Computed properties of Cs2Hg2Te3 (C2/m)

The starting structure is a calculated one from the Alexandria database (agm003307932).

Structure relaxed by HSE06 in the program VASP. Also run on that structure: rSCAN (VASP). Relaxed separately: r2SCAN (VASP) and the machine-learned potential PET-OMat-S.

Computing times, on virtual CPUs of a shared Intel Xeon server
Method | k-points | One run
HSE06 (VASP) | 3×3×3 | 5.3 min on 6 CPUs
r2SCAN (VASP) | 6×6×6 | 5.5 min on 4 CPUs
rSCAN (VASP) | 6×6×6 | 5.8 min on 4 CPUs
HSE03 (VASP) | 3×3×3 | 1.9 min on 12 CPUs
PET-OMat-S | n/a | under 1 s on 1 CPU
One run is the wall time to compute the 7-atom cell from scratch, at fixed geometry with those k-points, plus any analysis of its bands, orbitals and charges, which differs between methods. Semilocal runs correct the energies, forces and stresses of HSE06 (VASP) for a coarse k-mesh, and a single run's time leaves them out.

A machine-learned potential finds that this structure, once disturbed, distorts and gains at least 6 meV per atom. Spin-orbit coupling is left out of the properties listed below, though the crystal holds Hg and Te. The HSE06 k-mesh is coarse, which can put its gap about 0.05 eV off.

data_Cs2Hg2Te3
_symmetry_space_group_name_H-M 'C2/m'
_symmetry_Int_Tables_number 12
_cell_length_a 16.09
_cell_length_b 4.776
_cell_length_c 9.832
_cell_angle_alpha 90
_cell_angle_beta 126.36
_cell_angle_gamma 90
loop_
_atom_site_label
_atom_site_fract_x
_atom_site_fract_y
_atom_site_fract_z
Te1 0 0 0
Te2 0.1816 0 0.6043
Cs1 0.4502 0 0.2324
Hg1 0.1983 0 0.3113

Hg has 4 Te at 2.82 to 3.05 Å.

Property | Method and value
Band gap (eV) | HSE06 gives 0.87, r2SCAN gives 0.32, rSCAN gives 0.38
Formation energy (eV/atom) | HSE06 gives −0.678, r2SCAN gives −0.690, PET-OMat-S gives −0.583
Volume per atom (Å³) | HSE06 gives 43.46, r2SCAN gives 43.28, PET-OMat-S gives 44.58
Bulk modulus (GPa) | PET-OMat-S gives 11
Harmonic-mean electron mass (m_e) | r2SCAN gives 0.416
Harmonic-mean hole mass (m_e) | r2SCAN gives 0.47

In HSE06 the gap is indirect; the valence edge is mainly Te p.

At 0 K, PBEsol in the program VASP finds it unstable, with imaginary vibration at the zone centre (down to 33i cm⁻¹).